MgSrF2 (R-3m)

MgSrF2 was modelled from BaSrF2 (R-3m) by replacing Ba by Ca, then replacing Ca by Mg.

How was it computed?
r2SCAN: meta-GGA DFT, gave the structure
HSE06: hybrid DFT, relaxed for itself
PBEsol: plane-wave DFT, relaxed for itself
PET-MAD-S 1.6: machine-learned potential, relaxed for itself

Computing times, on virtual CPUs of a shared AMD EPYC server
Method | k-points | One run
r2SCAN | 11×11×6 | 68 s on 1 CPU
PBEsol | 11×11×6 | 54 s on 1 CPU
r2SCAN+rVV10 | 11×11×6 | 49 s on 1 CPU
HSE06 | 9×9×5 | 1.8 min on 4 CPUs
PET-MAD-S 1.6 | n/a | under 1 s on 1 CPU
One run is the wall time to compute the 4-atom cell from scratch, at fixed geometry with those k-points, plus any analysis of its bands, orbitals and charges, which differs between methods.

The Fermi velocity is from interpolated bands, which at times puts it 10 to 20% too low. HSE06 tends to make a metal's bands too wide and its moments too large, so a GGA is often nearer to measurement. The density of states is a broadened average over interpolated bands, and can be 20% or more from the value at the Fermi level itself.

Where are the atoms?
The crystal is trigonal (R-3m). Its primitive cell in POSCAR format:
MgSrF2
1.0
1.8383 3.1841 0.0001
-1.8383 3.1841 0.0001
0 -2.1229 6.4876
F Sr Mg
2 1 1
Direct
0.3726 0.3726 0.1178
0.6274 0.6274 0.8822
0.5 0.5 0.5
0 0 0

What does the calculation predict?
Property | r2SCAN | HSE06 | PBEsol | PET-MAD-S 1.6
Formation energy (eV/atom) | −2.430 | −2.308 | −2.309 | −2.520
Volume per atom (Å³) | 18.99 | 19.29 | 18.77 | 18.12
Bulk modulus (GPa) | n/a | n/a | 45 | 45
Density of states at E_F (states/eV per atom) | 0.27 | 0.23 | 0.28 | n/a
Shear modulus (GPa) | n/a | n/a | 9 | 12
Highest phonon at Γ (cm⁻¹) | 311 | 300 | 306 | 356
Mean Fermi velocity (10⁵ m/s) | 5.5 | 6.3 | 5.7 | n/a

It has no band gap in r2SCAN, and the states at the Fermi level are mainly Mg s, Sr d and Sr s. It has none in HSE06 either.

What is known of its stability?
At 0 K, r2SCAN finds it unstable, with imaginary vibration at the zone centre (down to 51i cm⁻¹), though PBEsol finds no imaginary vibration at the zone centre.